Relaxed structures: GeO2

Films of GeO2 with (0001) faces were cut to different thicknesses. Each has the bulk's composition, and bare surfaces. The in-plane lattice was held at the bulk's, and all atoms relaxed.

The (0001) surface of GeO2 (P3221), 5.7 Å film, relaxed in r2SCAN (VASP):
9
Lattice="4.9896 0 0 -2.4948 4.3211 0 0 0 17.7949" pbc="T T F"
O 0.602 1.678 6.477
Ge -0.777 1.702 7.346
O 3.117 0.381 7.557
O -1.476 3.008 8.342
Ge 2.057 0 8.897
O 1.019 1.313 9.452
O 0.622 3.94 10.238
Ge 1.718 2.62 10.449
O 3.097 2.643 11.317

The (0001) surface of GeO2 (P3221), 7.6 Å film, relaxed in r2SCAN (VASP):
12
Lattice="4.9896 0 0 -2.4948 4.3211 0 0 0 19.692" pbc="T T F"
O 1.451 1.562 7.077
O 3.867 0.667 7.812
Ge 0.009 1.97 7.942
O -0.952 3.389 8.133
Ge 2.248 0.656 8.483
O 1.006 1.734 9.492
O 0.491 4.317 10.2
Ge 0.803 2.702 11.209
O 2.53 2.519 11.559
Ge 3.279 0.978 11.75
O -0.016 1.306 11.88
O 0.417 3.846 12.615

The (0001) surface of GeO2 (P3221), 9.5 Å film, relaxed in r2SCAN (VASP):
15
Lattice="4.9896 0 0 -2.4948 4.3211 0 0 0 21.5891" pbc="T T F"
O 3.041 0.517 7.325
O 0.708 2.012 7.254
O -1.914 3.5 7.597
Ge 1.441 0.628 8.012
Ge 1.376 3.46 7.956
O 1.077 3.494 9.689
O 1.475 0.769 9.761
Ge 1.244 2.155 10.795
O -0.071 1.662 11.828
O 2.487 2.68 11.9
Ge -0.177 1.562 13.577
Ge 2.308 2.922 13.633
O 3.988 0.093 13.992
O 1.388 1.619 14.335
O -1.072 2.892 14.264

The (0001) surface of GeO2 (P3221), 11.4 Å film, relaxed in r2SCAN (VASP):
18
Lattice="4.9896 0 0 -2.4948 4.3211 0 0 0 23.4861" pbc="T T F"
O -0.705 2.16 7.366
O 1.663 0.67 7.499
O 1.663 3.65 7.499
Ge 0.014 0.732 8.054
Ge 0.014 3.587 8.054
O -0.046 0.761 9.814
O -0.047 3.559 9.814
Ge 0.361 2.16 10.785
O 2.073 2.161 11.149
O -0.422 2.161 12.337
Ge 2.856 2.161 12.702
O 2.448 0.762 13.672
O 2.448 3.56 13.672
Ge 2.509 0.734 15.432
Ge 2.509 3.589 15.432
O 4.158 0.671 15.987
O -0.832 3.652 15.987
O 1.79 2.161 16.12
